Tetragonal Sc2Te from first principles

This crystal was modelled from Sc2S (P4/nmm) by replacing S by Te.

Method
Our DFT code relaxed the cell in PBEsol, with our DFT code's soft PAW datasets, plane waves to 420 eV, Gaussian smearing of 0.1 eV. A copy was also relaxed with the hybrid HSE03 (our DFT code) and the machine-learned potential MACE-MPA-0.

Computing times, on virtual CPUs of a shared AMD EPYC server
Method | k-points | One run
PBEsol (our DFT code) | 10×10×4 | 35 s on 1 CPU
r2SCAN (our DFT code) | 10×10×4 | 38 s on 1 CPU
TM (VASP) | 10×10×4 | not given
HSE03 (our DFT code) | 8×8×3 | 63 s on 4 CPUs
MACE-MPA-0 | n/a | under 1 s on 1 CPU
One run is the wall time to compute the 6-atom cell from scratch, at fixed geometry with those k-points, plus any analysis of its bands, orbitals and charges, which differs between methods.

HSE03 tends to make a metal's bands too wide and its moments too large, so a GGA is often nearer to measurement. HSE03 is the screened hybrid HSE with about the range that was first printed for it, which is shorter than HSE06's. The density of states is a broadened average over interpolated bands, and can be 20% or more from the value at the Fermi level itself. A review of the runs doubts the density of states, formation energy, volume per atom, bulk modulus and shear modulus from r2SCAN (our DFT code) and HSE03 (our DFT code), as this method may have relaxed the cell to another structure than the given one.

Structure
The crystal is tetragonal (P4/nmm). Its primitive cell in POSCAR format:
Sc2Te
1.0
0 0 3.9158
-3.9158 0 0
0 -9.5786 0
Te Sc
2 4
Direct
0.5 0 0.3763
0 0.5 0.6237
0.5 0 0.0725
0 0.5 0.9275
0.5 0 0.7189
0 0.5 0.2811

Properties
Formation energy (eV/atom): PBEsol gives −0.738, MACE-MPA-0 gives −0.722
Volume per atom (Å³): PBEsol gives 24.48, HSE03 gives 26.58, MACE-MPA-0 gives 26.15
Bulk modulus (GPa): PBEsol gives 61, HSE03 gives 28, MACE-MPA-0 gives 43
Density of states at E_F (states/eV per atom): PBEsol gives 0.97, HSE03 gives 0.61
Shear modulus (GPa): PBEsol gives 37, HSE03 gives 25, MACE-MPA-0 gives 28
Debye temperature from elasticity (K): PBEsol gives 311, HSE03 gives 258, MACE-MPA-0 gives 274

It has no band gap in PBEsol, and the states at the Fermi level are mainly Sc d. It has none in HSE03 either. The hybrid HSE06 in our DFT code has no result, as it relaxes the crystal to another structure.

Stability
At 0 K, PBEsol finds no imaginary vibration at the zone centre, though MACE-MPA-0 finds it unstable, with imaginary vibration in a supercell of 24 atoms (down to 56i cm⁻¹).